Ge3CSi16 (P1)

Ge3CSi16 was derived from SnSi4 (Cm; itself made from Si by substitution) by replacing Sn by Ge, then replacing 25% of the Ge by C in an ordered pattern.

Structure relaxed by PBE in the program GPAW. Relaxed separately: the machine-learned potential SevenNet-l3i5.

Computing times, on virtual CPUs of a shared server
Method | k-points | One run
PBE (GPAW) | 5×4×4 | 3.4 min on 8 CPUs
SevenNet-l3i5 | n/a | 1.3 s on 1 CPU
One run is the wall time to compute the 20-atom cell from scratch, at fixed geometry with those k-points, plus any analysis of its bands, orbitals and charges, which differs between methods.

The formation energy's elemental references include diamond-cubic C.

Band gap (eV): PBE gives 0.35
Formation energy (eV/atom): PBE gives 0.073, SevenNet-l3i5 gives 0.068
Volume per atom (Å³): PBE gives 19.66, SevenNet-l3i5 gives 19.81
Bulk modulus (GPa): SevenNet-l3i5 gives 85

In PBE the gap is indirect; the valence edge is mainly Si p; the conduction edge is mainly Si p and Si s.

At 0 K, SevenNet-l3i5 finds no imaginary vibration in a supercell of 40 atoms. In PBE it is unstable against its elements.

The crystal is triclinic, P1 (No. 1), with a = 6.600 Å, b = 7.650 Å, c = 8.528 Å, α = 103.0°, β = 97.3°, γ = 106.8°. Its sites are Si (0.853, 0.836, 0.454), (0.841, 0.316, 0.457), (0.893, 0.051, 0.293), (0.876, 0.541, 0.304), (0.505, 0.793, 0.526), (0.498, 0.219, 0.523), (0.047, 0.215, 0.845), (0.058, 0.732, 0.840), (0.149, 0.962, 0.690), (0.098, 0.448, 0.703), (0.644, 0.927, 0.040), (0.648, 0.417, 0.038), (0.670, 0.130, 0.864), (0.712, 0.658, 0.903), (0.297, 0.844, 0.093), (0.300, 0.353, 0.103); C (0.453, 0.026, 0.652); Ge (0.454, 0.526, 0.651), (0.247, 0.633, 0.264), (0.258, 0.122, 0.257).